Relaxed structures from a DFT study of Sn on Ti's site in TiO2 (P42/mnm)

They can include metastable forms and reference structures, such as a clean host or a free molecule. Learned potentials proposed many of the starting structures, and made any amorphous part.

A periodic cell (O52SnTi25), relaxed in r2SCAN:
78
Lattice="9.1927 0 -2.9531 0 4.5963 -8.8593 4.5963 9.1927 0" pbc="T T T"
O 8.266 5.522 -10.263
Ti 6.917 6.873 -10.338
O 10.096 8.291 -10.331
O 8.296 10.083 -10.336
Ti 11.473 11.48 -10.321
O 10.088 12.887 -10.326
Ti 4.599 4.627 -8.86
O 1.436 6.025 -8.861
O 10.6 6.002 -8.862
O 3.212 7.808 -8.861
Ti 4.598 9.19 -8.899
O 5.992 10.606 -8.858
O 10.585 10.589 -8.852
O 7.783 12.399 -8.86
O 12.385 12.389 -8.86
Sn 4.598 13.787 -8.859
Ti 9.205 4.603 -8.767
O 5.976 6.007 -8.847
O 7.786 7.807 -8.85
Ti 9.174 9.188 -8.844
O 5.493 3.7 -7.392
O 3.698 5.5 -7.377
O 8.296 5.502 -7.371
Ti 2.322 6.913 -7.372
Ti 6.892 6.903 -7.377
O 5.5 8.3 -7.387
O 10.093 8.292 -7.38
O 3.695 10.095 -7.382
O 8.296 10.085 -7.379
O 12.89 10.097 -7.397
Ti 6.896 11.518 -7.383
Ti 11.476 11.518 -7.388
O 0.927 3.668 -7.308
Ti 4.609 9.22 -5.961
O 3.219 3.187 -5.897
O 7.784 3.212 -5.917
Ti 4.595 4.588 -5.902
Ti 9.186 4.569 -5.852
O 5.998 5.995 -5.907
O 10.589 5.991 -5.911
O 3.205 7.798 -5.902
O 7.795 7.794 -5.904
Ti 9.206 9.199 -5.909
O 6.01 10.576 -5.894
O 10.576 10.601 -5.914
O 12.866 10.12 -4.502
Ti 2.322 2.272 -4.425
Ti 6.9 2.269 -4.428
O 0.904 3.692 -4.415
O 5.497 3.704 -4.433
O 10.097 3.694 -4.429
O 3.7 5.497 -4.433
O 8.293 5.488 -4.425
Ti 2.303 6.895 -4.428
Ti 6.904 6.886 -4.437
Ti 11.471 6.872 -4.439
O 5.497 8.286 -4.441
O 10.095 8.289 -4.434
O 8.301 10.088 -4.42
O 1.409 1.4 -2.951
O 6.01 1.39 -2.952
O 3.208 3.199 -2.959
O 7.8 3.183 -2.952
Ti 4.619 4.6 -2.968
O 6.007 5.981 -2.963
O 10.581 5.982 -2.951
O 3.193 7.787 -2.951
O 7.816 7.781 -2.964
O 12.356 7.763 -2.951
Ti 4.59 9.187 -3.044
Ti 9.192 9.16 -2.951
Ti 9.194 4.596 -2.911
O 3.705 0.902 -1.485
Ti 2.32 2.308 -1.489
O 5.496 3.707 -1.476
O 3.697 5.498 -1.482
Ti 6.875 6.911 -1.474
O 5.527 8.265 -1.55

A periodic cell (O52SnTi25, charge +2), relaxed in r2SCAN:
78
Lattice="9.1927 0 -2.9531 0 4.5963 -8.8593 4.5963 9.1927 0" pbc="T T T"
Ti 6.872 6.963 -10.306
O 10.083 8.197 -10.34
O 8.309 10.052 -10.323
Ti 11.436 11.414 -10.257
O 10.094 12.866 -10.322
O 8.288 5.624 -10.188
Ti 4.606 4.675 -8.891
O 3.107 7.693 -8.871
Ti 4.568 9.224 -8.892
O 5.945 10.651 -8.902
O 7.835 12.377 -8.852
O 12.373 12.386 -8.879
O 5.977 6.015 -8.835
O 10.646 6.014 -8.841
O 7.76 7.82 -8.823
Ti 9.182 9.12 -8.785
O 10.57 10.561 -8.826
Ti 9.263 4.617 -8.748
O 5.5 3.74 -7.388
O 3.668 5.508 -7.392
O 8.286 5.497 -7.35
O 5.472 8.288 -7.4
O 10.096 8.279 -7.352
O 3.665 10.044 -7.38
O 8.275 10.068 -7.395
O 12.878 10.128 -7.413
Ti 6.86 11.582 -7.426
Ti 11.442 11.575 -7.389
O 0.878 3.706 -7.337
Ti 6.876 6.869 -7.344
Ti 11.482 6.879 -7.262
Ti 2.452 7.019 -7.187
Ti 4.709 9.247 -5.961
O 3.211 3.208 -5.948
O 7.772 3.201 -5.908
Ti 4.564 4.591 -5.91
O 5.976 6.01 -5.886
O 10.571 5.97 -5.898
O 7.775 7.802 -5.889
Ti 9.163 9.26 -5.9
O 6.014 10.599 -5.936
O 10.544 10.631 -5.921
Ti 9.106 4.556 -5.847
O 3.239 7.831 -5.821
O 10.104 8.281 -4.457
O 12.808 10.118 -4.506
Ti 2.324 2.29 -4.448
Ti 6.811 2.295 -4.416
O 10.073 3.616 -4.413
O 0.912 3.711 -4.414
O 5.486 3.731 -4.415
O 3.691 5.502 -4.421
O 8.273 5.462 -4.409
Ti 11.384 6.834 -4.389
Ti 6.901 6.939 -4.432
O 5.5 8.322 -4.42
O 8.31 10.096 -4.419
O 1.392 1.442 -3.056
Ti 4.506 9.286 -3.078
O 3.217 3.197 -2.992
Ti 4.641 4.695 -2.962
O 7.843 7.766 -2.964
Ti 9.246 9.142 -2.951
Sn 8.925 0.012 -2.875
O 6.054 1.36 -2.94
O 7.767 3.194 -2.947
Ti 9.222 4.496 -2.938
O 10.542 5.942 -2.932
O 5.943 6.097 -2.884
O 12.325 7.667 -2.944
O 3.249 7.761 -2.892
Ti 2.382 2.329 -1.597
O 3.805 0.938 -1.542
O 5.469 3.713 -1.473
O 3.633 5.438 -1.468
Ti 7.067 6.821 -1.459
O 5.766 8.659 -1.419
O 1.531 0.707 -0.604

A periodic cell (O128SnTi63), relaxed in r2SCAN:
192
Lattice="-9.1927 -9.1927 0 9.1927 -9.1927 0 0 -9.1927 11.8124" pbc="T T T"
O -1.39 -15.2 0
Ti 0.001 -13.792 0.001
O -3.199 -12.391 0
O 1.4 -12.393 0.001
O -6.007 -10.583 0
O -1.398 -10.591 0
O 3.2 -10.593 0
Ti -4.597 -9.19 -0.001
Ti 0 -9.193 0
Ti 4.596 -9.196 0
O -7.757 -7.758 0.001
O -3.2 -7.793 0
O 1.398 -7.795 0
O 6.006 -7.803 0
O -5.986 -5.986 0
O -1.4 -5.993 -0.001
O 3.198 -5.995 0
Ti -4.597 -4.597 0
Ti -0.002 -4.594 -0.001
Ti 4.596 -4.597 0
O -3.208 -3.207 -0.001
O 1.39 -3.186 -0.001
O -1.436 -1.436 -0.001
Sn 0 -0.001 0
Ti -2.292 -16.093 1.481
Ti 2.317 -16.07 1.491
O -3.699 -14.687 1.477
O 0.903 -14.685 1.482
O -5.494 -12.892 1.477
O -0.901 -12.891 1.474
O 3.697 -12.89 1.48
Ti -6.896 -11.484 1.482
Ti -2.298 -11.492 1.475
Ti 2.301 -11.495 1.478
Ti 6.88 -11.505 1.492
O -3.698 -10.094 1.474
O 0.901 -10.094 1.472
O 5.492 -10.096 1.481
O -5.492 -8.29 1.481
O -0.901 -8.292 1.472
O 3.698 -8.292 1.474
Ti -2.3 -6.89 1.476
Ti 2.299 -6.894 1.474
O -3.696 -5.496 1.479
O 0.901 -5.495 1.473
O -0.903 -3.701 1.481
O -0.929 -17.458 1.561
O -8.265 -10.121 1.561
Ti -4.595 -13.789 2.941
O -1.398 -10.591 2.949
Ti 0.001 -9.192 2.935
O 1.398 -7.794 2.949
Ti 0.005 -18.382 3.033
O -3.213 -16.977 2.965
O 1.404 -16.982 2.958
O -1.409 -15.174 2.964
O 3.204 -15.183 2.964
Ti -0.004 -13.79 2.955
Ti 4.597 -13.788 2.955
O -7.785 -12.405 2.966
O -3.199 -12.391 2.953
O 1.398 -12.39 2.952
O 5.99 -12.396 2.963
O -5.981 -10.601 2.966
O 3.197 -10.591 2.953
O 7.789 -10.597 2.957
Ti -4.596 -9.196 2.954
Ti 4.597 -9.188 2.955
O -3.198 -7.795 2.951
O -1.398 -5.996 2.952
O 3.199 -5.994 2.952
Ti 0.006 -4.594 2.953
O 3.695 -17.488 4.43
Ti -2.313 -16.073 4.432
Ti 2.296 -16.09 4.44
O -3.699 -14.686 4.433
O 0.898 -14.691 4.43
O 5.496 -14.689 4.43
O -5.494 -12.891 4.433
O -0.898 -12.885 4.432
O 3.697 -12.889 4.43
O 8.294 -12.888 4.43
Ti -6.88 -11.507 4.435
Ti -2.299 -11.492 4.425
Ti 2.303 -11.496 4.428
Ti 6.899 -11.487 4.437
O -3.692 -10.091 4.431
O 0.901 -10.093 4.418
O 5.497 -10.091 4.43
O -0.9 -8.293 4.418
O 3.691 -8.296 4.432
Ti -2.302 -6.891 4.426
Ti 2.3 -6.892 4.425
O 0.898 -5.501 4.431
O 0.902 -19.288 4.455
O -0.904 -17.483 4.455
O -1.398 -19.783 5.912
Ti -0.003 -18.386 5.944
O -3.202 -16.985 5.91
O 1.397 -16.989 5.911
O -5.995 -15.187 5.904
O -1.401 -15.185 5.91
O 3.198 -15.188 5.909
Ti -4.598 -13.789 5.906
Ti 0 -13.789 5.906
Ti 4.597 -13.789 5.906
O -7.792 -12.394 5.911
O -3.199 -12.391 5.903
O 1.4 -12.394 5.902
O 5.994 -12.392 5.909
O -5.992 -10.594 5.912
O -1.397 -10.59 5.901
O 3.201 -10.594 5.903
Ti -4.597 -9.193 5.906
Ti 0.002 -9.193 5.868
Ti 4.596 -9.193 5.906
O -3.202 -7.792 5.901
O 1.397 -7.795 5.9
O -1.401 -5.992 5.901
Ti 0 -4.597 5.906
O -0.898 -22.078 7.381
Ti -2.301 -20.687 7.387
Ti 2.302 -20.688 7.387
O -3.692 -19.283 7.381
O 0.899 -19.286 7.394
O -5.498 -17.488 7.383
O -0.902 -17.486 7.395
O 3.691 -17.488 7.381
Ti -6.899 -16.091 7.375
Ti -2.304 -16.083 7.384
Ti 2.299 -16.087 7.388
Ti 6.88 -16.072 7.378
O -8.295 -14.691 7.382
O -3.697 -14.689 7.382
O 0.897 -14.694 7.38
O 5.493 -14.688 7.379
O -5.497 -12.89 7.382
O -0.899 -12.888 7.382
O 3.699 -12.893 7.379
Ti -2.297 -11.489 7.373
Ti 2.313 -11.506 7.38
O -3.696 -10.091 7.382
O 0.903 -10.096 7.357
O -0.903 -8.291 7.357
O 5.98 -16.978 8.847
O -5.991 -15.183 8.849
O 7.784 -15.174 8.847
O -3.204 -12.396 8.848
O 1.408 -12.405 8.848
O 3.212 -10.602 8.847
Ti -0.005 -9.197 8.779
Ti -0.006 -22.984 8.859
O -3.199 -21.584 8.86
O 1.397 -21.583 8.861
O -1.399 -19.785 8.863
O 3.197 -19.784 8.861
Ti -4.598 -18.391 8.858
Ti -0.002 -18.387 8.877
Ti 4.595 -18.383 8.858
O -7.79 -16.982 8.855
O -3.198 -16.988 8.86
O 1.397 -16.988 8.863
O -1.398 -15.189 8.86
O 3.198 -15.188 8.86
Ti -4.598 -13.791 8.857
Ti 0.003 -13.789 8.858
Ti 4.594 -13.79 8.872
O -1.405 -10.597 8.855
O 0.903 -23.878 10.332
O -0.902 -22.084 10.339
O 3.696 -22.083 10.333
Ti -2.299 -20.685 10.338
Ti 2.3 -20.689 10.336
O -3.698 -19.287 10.339
O 0.9 -19.287 10.34
O 5.491 -19.289 10.331
O -5.493 -17.482 10.331
O -0.902 -17.485 10.34
O 3.698 -17.484 10.339
O 8.265 -17.458 10.251
Ti -6.881 -16.074 10.32
Ti -2.302 -16.084 10.334
Ti 2.298 -16.087 10.338
Ti 6.896 -16.095 10.33
O -3.697 -14.689 10.332
O 0.901 -14.688 10.338
O 5.493 -14.687 10.335
O -0.904 -12.894 10.33
O 3.699 -12.892 10.335
Ti -2.318 -11.509 10.322
Ti 2.291 -11.487 10.331
O 0.928 -10.121 10.251

A periodic cell (O52SnTi25, charge +2), relaxed in HSE06:
78
Lattice="9.1927 0 -2.9531 0 4.5963 -8.8593 4.5963 9.1927 0" pbc="T T T"
Ti 6.882 6.966 -10.307
O 10.082 8.205 -10.34
O 8.315 10.052 -10.32
O 10.085 12.876 -10.322
O 8.277 5.609 -10.191
Ti 11.447 11.411 -10.243
Ti 4.614 4.686 -8.886
O 3.086 7.673 -8.869
Ti 4.591 9.254 -8.901
O 5.958 10.66 -8.898
O 12.358 12.372 -8.874
O 5.978 6.021 -8.833
O 10.649 6.019 -8.835
O 7.76 7.808 -8.826
Ti 9.182 9.107 -8.768
O 10.579 10.568 -8.832
O 7.827 12.371 -8.848
Ti 9.282 4.636 -8.738
O 5.494 3.741 -7.382
O 3.678 5.499 -7.387
O 8.291 5.492 -7.351
O 5.472 8.297 -7.401
O 10.091 8.282 -7.354
O 3.68 10.042 -7.384
O 8.292 10.055 -7.394
O 12.885 10.117 -7.409
Ti 6.855 11.606 -7.429
Ti 11.433 11.59 -7.392
O 0.874 3.713 -7.335
Ti 6.875 6.865 -7.339
Ti 11.485 6.874 -7.241
Ti 2.462 7.027 -7.177
Ti 4.731 9.248 -5.973
O 3.203 3.209 -5.948
O 7.763 3.196 -5.911
Ti 4.557 4.589 -5.905
O 5.987 6.018 -5.889
O 10.582 5.973 -5.897
O 7.766 7.79 -5.886
Ti 9.162 9.272 -5.898
O 6.021 10.601 -5.938
O 10.548 10.635 -5.918
Ti 9.079 4.551 -5.839
O 3.236 7.823 -5.83
O 10.094 8.285 -4.452
O 12.796 10.109 -4.514
Ti 2.319 2.281 -4.445
Ti 6.804 2.286 -4.41
O 10.061 3.622 -4.412
O 0.901 3.721 -4.422
O 5.477 3.733 -4.417
O 3.703 5.496 -4.414
O 8.286 5.452 -4.413
Ti 11.368 6.835 -4.386
Ti 6.896 6.95 -4.435
O 5.492 8.325 -4.425
O 8.314 10.087 -4.424
O 1.396 1.454 -3.069
Ti 4.493 9.291 -3.091
O 3.207 3.181 -2.985
Ti 4.659 4.706 -2.963
O 7.834 7.759 -2.965
O 6.042 1.378 -2.941
O 7.764 3.184 -2.944
Ti 9.236 4.483 -2.94
O 10.552 5.941 -2.936
O 5.963 6.085 -2.889
O 12.309 7.66 -2.95
O 3.235 7.76 -2.902
Ti 9.248 9.138 -2.944
Sn 13.502 9.194 -2.878
Ti 2.39 2.332 -1.601
O 3.805 0.919 -1.535
O 5.467 3.72 -1.466
O 3.653 5.437 -1.467
Ti 7.097 6.802 -1.462
O 5.759 8.694 -1.422
O 1.508 0.705 -0.636

A periodic cell (O52SnTi25), relaxed in HSE06:
78
Lattice="9.1927 0 -2.9531 0 4.5963 -8.8593 4.5963 9.1927 0" pbc="T T T"
O 8.268 5.521 -10.25
Ti 6.92 6.871 -10.336
O 10.089 8.298 -10.328
O 8.303 10.076 -10.334
Ti 11.471 11.479 -10.32
O 10.081 12.893 -10.327
Sn 0.002 4.595 -8.859
Ti 4.6 4.63 -8.86
O 1.448 6.038 -8.86
O 10.606 6.008 -8.858
O 3.209 7.803 -8.862
Ti 4.601 9.19 -8.903
O 5.999 10.613 -8.861
O 10.588 10.596 -8.852
O 7.778 12.393 -8.86
O 12.375 12.381 -8.857
Ti 9.206 4.602 -8.756
O 5.983 6.012 -8.845
O 7.78 7.801 -8.847
Ti 9.171 9.189 -8.841
O 5.486 3.707 -7.39
O 3.705 5.494 -7.377
O 8.301 5.496 -7.368
Ti 2.324 6.917 -7.368
Ti 6.89 6.904 -7.375
O 5.494 8.308 -7.388
O 10.086 8.297 -7.379
O 3.703 10.09 -7.383
O 8.304 10.08 -7.378
O 12.897 10.09 -7.399
Ti 6.893 11.521 -7.384
Ti 11.472 11.518 -7.388
O 0.927 3.67 -7.296
Ti 4.611 9.222 -5.964
O 3.212 3.184 -5.898
O 7.778 3.205 -5.918
Ti 4.594 4.588 -5.902
O 6.004 6 -5.907
O 10.595 5.995 -5.91
O 3.199 7.793 -5.901
O 7.788 7.788 -5.905
Ti 9.205 9.201 -5.909
O 6.015 10.583 -5.894
O 10.581 10.604 -5.914
Ti 9.183 4.568 -5.848
O 12.867 10.118 -4.515
Ti 2.324 2.271 -4.425
Ti 6.903 2.265 -4.428
O 0.897 3.699 -4.412
O 5.489 3.709 -4.434
O 10.09 3.699 -4.429
O 3.707 5.492 -4.433
O 8.299 5.481 -4.424
Ti 2.303 6.895 -4.428
Ti 6.905 6.884 -4.438
Ti 11.469 6.869 -4.442
O 5.493 8.293 -4.444
O 10.088 8.294 -4.435
O 8.307 10.082 -4.421
Ti 4.591 9.188 -3.055
O 1.418 1.407 -2.954
O 6.016 1.396 -2.951
O 3.205 3.193 -2.959
O 7.794 3.175 -2.951
Ti 4.623 4.599 -2.97
O 6.013 5.988 -2.965
O 10.584 5.985 -2.95
O 3.188 7.782 -2.954
O 7.81 7.776 -2.967
O 12.345 7.75 -2.952
Ti 9.191 9.157 -2.951
Ti 9.192 4.596 -2.907
O 5.526 8.267 -1.562
O 3.712 0.896 -1.485
Ti 2.321 2.31 -1.491
O 5.49 3.713 -1.477
O 3.704 5.491 -1.484
Ti 6.873 6.914 -1.475

A periodic cell (O52SnTi25, charge +1, net moment 1 μB), relaxed in HSE06:
78
Lattice="9.1927 0 -2.9531 0 4.5963 -8.8593 4.5963 9.1927 0" pbc="T T T"
Sn 9.137 4.648 -11.774
Ti 6.912 6.893 -10.323
O 10.097 8.278 -10.327
O 8.324 10.049 -10.332
Ti 11.481 11.464 -10.309
O 10.081 12.894 -10.327
O 8.255 5.535 -10.214
Ti 4.601 4.643 -8.872
O 1.447 6.012 -8.877
O 3.2 7.792 -8.861
Ti 4.575 9.202 -8.917
O 5.993 10.619 -8.872
O 10.586 10.598 -8.859
O 7.772 12.393 -8.873
O 12.366 12.385 -8.856
O 5.976 6.017 -8.835
O 10.613 6.001 -8.84
O 7.78 7.802 -8.836
Ti 9.22 9.137 -8.793
Ti 9.213 4.584 -8.743
O 5.472 3.71 -7.385
O 3.699 5.486 -7.375
O 8.298 5.498 -7.362
Ti 2.341 6.916 -7.356
Ti 6.896 6.897 -7.367
O 5.494 8.306 -7.399
O 10.097 8.298 -7.362
O 3.704 10.086 -7.388
O 8.309 10.077 -7.387
O 12.869 10.108 -7.435
Ti 6.875 11.539 -7.389
Ti 11.426 11.562 -7.385
O 0.915 3.682 -7.305
Ti 4.649 9.196 -6
O 3.199 3.183 -5.892
O 7.765 3.21 -5.915
Ti 4.58 4.605 -5.896
O 5.994 6.006 -5.897
O 10.596 6.005 -5.911
O 3.2 7.784 -5.906
O 7.775 7.792 -5.894
Ti 9.167 9.234 -5.893
O 6.015 10.584 -5.904
O 10.575 10.611 -5.907
Ti 9.138 4.593 -5.844
O 12.864 10.121 -4.51
Ti 2.312 2.283 -4.424
Ti 6.874 2.283 -4.421
O 0.885 3.688 -4.399
O 5.484 3.713 -4.429
O 10.086 3.699 -4.434
O 3.707 5.494 -4.425
O 8.297 5.48 -4.408
Ti 2.306 6.871 -4.423
Ti 6.87 6.916 -4.424
Ti 11.446 6.874 -4.435
O 5.473 8.31 -4.444
O 10.076 8.295 -4.433
O 8.299 10.083 -4.415
Ti 4.486 9.274 -3.124
O 3.192 3.185 -2.963
Ti 4.613 4.591 -2.966
O 12.361 7.748 -2.964
O 1.407 1.373 -2.933
O 6.015 1.397 -2.947
O 7.798 3.172 -2.945
Ti 9.242 4.538 -2.945
O 6 6.003 -2.942
O 10.589 5.983 -2.947
O 3.215 7.788 -2.929
O 7.79 7.783 -2.945
Ti 9.213 9.153 -2.95
O 3.718 0.897 -1.484
Ti 2.329 2.287 -1.49
O 5.485 3.715 -1.478
O 3.69 5.48 -1.486
Ti 7.033 6.752 -1.468
O 5.531 8.253 -1.549

A periodic cell (O52SnTi25, charge +2), relaxed in DD-RSH-CAM:
78
Lattice="9.1927 0 -2.9531 0 4.5963 -8.8593 4.5963 9.1927 0" pbc="T T T"
Ti 6.879 6.962 -10.309
O 10.091 8.213 -10.332
O 8.324 10.044 -10.32
O 10.079 12.878 -10.32
O 8.27 5.602 -10.196
Ti 11.444 11.413 -10.245
Ti 4.618 4.682 -8.879
O 3.068 7.653 -8.866
Ti 4.608 9.268 -8.896
O 5.971 10.655 -8.898
O 7.822 12.366 -8.854
O 12.349 12.368 -8.867
O 5.977 6.026 -8.833
O 10.65 6.022 -8.835
O 7.763 7.806 -8.828
Ti 9.184 9.11 -8.77
O 10.581 10.57 -8.829
Ti 9.276 4.648 -8.746
O 5.491 3.742 -7.379
O 3.684 5.504 -7.378
O 5.47 8.306 -7.398
O 10.091 8.283 -7.354
O 3.685 10.046 -7.385
O 8.303 10.052 -7.388
O 12.892 10.116 -7.409
Ti 6.862 11.605 -7.424
Ti 11.433 11.582 -7.389
O 0.872 3.713 -7.327
O 8.292 5.49 -7.348
Ti 6.879 6.873 -7.341
Ti 11.489 6.875 -7.255
Ti 2.461 7.026 -7.177
Ti 4.722 9.252 -5.967
O 3.198 3.213 -5.947
O 7.762 3.199 -5.911
Ti 4.564 4.594 -5.901
O 5.99 6.021 -5.889
O 10.592 5.985 -5.895
O 7.76 7.79 -5.883
Ti 9.169 9.263 -5.895
O 6.02 10.605 -5.943
O 10.549 10.634 -5.911
Ti 9.086 4.552 -5.847
O 3.235 7.822 -5.837
Ti 2.315 2.286 -4.453
O 12.788 10.101 -4.522
Ti 6.814 2.294 -4.412
O 10.064 3.627 -4.416
O 0.893 3.727 -4.428
O 5.474 3.732 -4.413
O 3.707 5.497 -4.409
O 8.295 5.451 -4.414
Ti 11.374 6.837 -4.385
Ti 6.89 6.947 -4.433
O 5.487 8.333 -4.427
O 10.091 8.283 -4.439
O 8.313 10.086 -4.427
O 1.395 1.456 -3.077
Ti 4.5 9.297 -3.089
O 3.198 3.171 -2.985
Ti 4.651 4.695 -2.956
O 7.832 7.753 -2.96
O 6.037 1.385 -2.944
O 7.767 3.181 -2.941
Ti 9.241 4.487 -2.947
O 10.557 5.941 -2.936
O 5.975 6.07 -2.889
O 12.303 7.664 -2.943
O 3.229 7.764 -2.908
Ti 9.24 9.149 -2.942
Sn 13.5 9.184 -2.884
Ti 2.384 2.316 -1.606
O 3.798 0.915 -1.53
O 5.471 3.724 -1.462
O 3.663 5.441 -1.464
Ti 7.114 6.791 -1.467
O 5.741 8.692 -1.429
O 1.481 0.701 -0.653

A periodic cell (O52SnTi25), relaxed in DD-RSH-CAM:
78
Lattice="9.1927 0 -2.9531 0 4.5963 -8.8593 4.5963 9.1927 0" pbc="T T T"
O 8.27 5.518 -10.251
Ti 6.918 6.872 -10.336
O 10.087 8.3 -10.329
O 8.306 10.072 -10.335
Ti 11.472 11.478 -10.321
O 10.078 12.896 -10.328
Sn 0.002 4.595 -8.859
Ti 4.602 4.627 -8.86
O 1.452 6.041 -8.861
O 10.609 6.01 -8.858
O 3.207 7.801 -8.862
Ti 4.6 9.19 -8.9
O 6.001 10.616 -8.862
O 10.592 10.599 -8.852
O 7.775 12.391 -8.86
O 12.371 12.377 -8.856
Ti 9.205 4.602 -8.765
O 5.987 6.014 -8.846
O 7.778 7.796 -8.847
Ti 9.173 9.188 -8.843
O 5.484 3.709 -7.388
O 3.709 5.491 -7.378
O 8.304 5.491 -7.369
Ti 2.324 6.916 -7.37
Ti 6.89 6.904 -7.376
O 5.491 8.31 -7.387
O 10.083 8.3 -7.379
O 3.707 10.086 -7.381
O 8.308 10.077 -7.38
O 12.902 10.086 -7.398
Ti 6.893 11.518 -7.385
Ti 11.473 11.515 -7.387
O 0.925 3.673 -7.297
Ti 4.611 9.22 -5.959
O 3.208 3.181 -5.9
O 7.775 3.201 -5.916
Ti 4.594 4.589 -5.901
Ti 9.182 4.57 -5.854
O 6.008 6.004 -5.906
O 10.599 5.999 -5.908
O 3.195 7.789 -5.903
O 7.785 7.784 -5.905
Ti 9.204 9.2 -5.91
O 6.018 10.588 -5.896
O 10.585 10.607 -5.912
O 12.869 10.116 -4.514
Ti 2.323 2.274 -4.426
Ti 6.903 2.269 -4.427
O 0.892 3.703 -4.414
O 5.485 3.712 -4.432
O 10.086 3.703 -4.431
O 3.71 5.489 -4.432
O 8.302 5.478 -4.424
Ti 2.303 6.894 -4.428
Ti 6.905 6.885 -4.437
Ti 11.47 6.87 -4.44
O 5.49 8.298 -4.442
O 10.083 8.298 -4.434
O 8.309 10.079 -4.423
O 1.422 1.411 -2.955
O 6.019 1.398 -2.952
O 3.201 3.19 -2.959
Ti 4.621 4.6 -2.968
O 6.015 5.992 -2.964
O 10.586 5.988 -2.95
O 12.342 7.747 -2.951
O 3.185 7.779 -2.955
O 7.806 7.775 -2.966
Ti 4.592 9.188 -3.046
Ti 9.19 9.16 -2.951
O 7.792 3.173 -2.95
Ti 9.193 4.595 -2.911
O 5.523 8.269 -1.561
O 3.715 0.893 -1.483
Ti 2.321 2.31 -1.49
O 5.486 3.716 -1.477
O 3.706 5.489 -1.483
Ti 6.875 6.912 -1.475

A periodic cell (O52SnTi25, charge +1, net moment 1 μB), relaxed in DD-RSH-CAM:
78
Lattice="9.1927 0 -2.9531 0 4.5963 -8.8593 4.5963 9.1927 0" pbc="T T T"
Sn 9.131 4.654 -11.768
Ti 6.901 6.902 -10.321
O 10.099 8.277 -10.328
O 8.334 10.038 -10.331
Ti 11.483 11.462 -10.309
O 10.08 12.898 -10.329
O 8.25 5.54 -10.205
Ti 4.599 4.638 -8.872
O 1.445 6.015 -8.874
O 3.198 7.788 -8.862
Ti 4.574 9.204 -8.916
O 6.002 10.614 -8.878
O 10.588 10.598 -8.859
O 7.776 12.383 -8.878
O 12.363 12.387 -8.854
Ti 9.213 4.585 -8.754
O 5.979 6.02 -8.836
O 10.612 6.003 -8.837
O 7.779 7.797 -8.835
Ti 9.225 9.133 -8.798
O 5.471 3.716 -7.384
O 3.704 5.484 -7.376
O 8.301 5.491 -7.357
Ti 2.337 6.909 -7.356
Ti 6.895 6.896 -7.365
O 5.488 8.31 -7.4
O 10.094 8.298 -7.363
O 3.708 10.082 -7.391
O 8.314 10.071 -7.387
O 12.87 10.111 -7.436
Ti 6.873 11.537 -7.396
Ti 11.423 11.561 -7.39
O 0.907 3.687 -7.307
Ti 4.646 9.197 -5.991
O 3.195 3.18 -5.897
O 7.762 3.207 -5.915
Ti 4.579 4.607 -5.897
O 5.999 6.01 -5.894
O 10.6 6.009 -5.909
O 3.198 7.783 -5.91
O 7.772 7.787 -5.892
Ti 9.169 9.228 -5.891
O 6.015 10.588 -5.911
O 10.577 10.615 -5.908
Ti 9.143 4.593 -5.849
O 12.863 10.118 -4.512
Ti 2.31 2.282 -4.428
Ti 6.87 2.29 -4.421
O 0.881 3.693 -4.401
O 5.479 3.715 -4.427
O 10.086 3.699 -4.431
O 3.708 5.49 -4.425
O 8.302 5.476 -4.408
Ti 2.311 6.873 -4.425
Ti 6.869 6.918 -4.416
Ti 11.452 6.882 -4.436
O 5.468 8.318 -4.444
O 10.076 8.298 -4.426
O 8.302 10.08 -4.418
Ti 4.485 9.279 -3.119
O 3.188 3.181 -2.963
Ti 4.609 4.597 -2.962
O 12.357 7.752 -2.958
O 1.405 1.38 -2.939
O 6.017 1.4 -2.945
O 7.797 3.167 -2.944
Ti 9.245 4.536 -2.949
O 6.01 6 -2.938
O 10.595 5.986 -2.948
O 3.211 7.794 -2.935
O 7.794 7.772 -2.939
Ti 9.207 9.158 -2.947
O 3.717 0.895 -1.481
Ti 2.326 2.283 -1.491
O 5.481 3.718 -1.48
O 3.692 5.481 -1.486
Ti 7.044 6.742 -1.468
O 5.533 8.252 -1.548
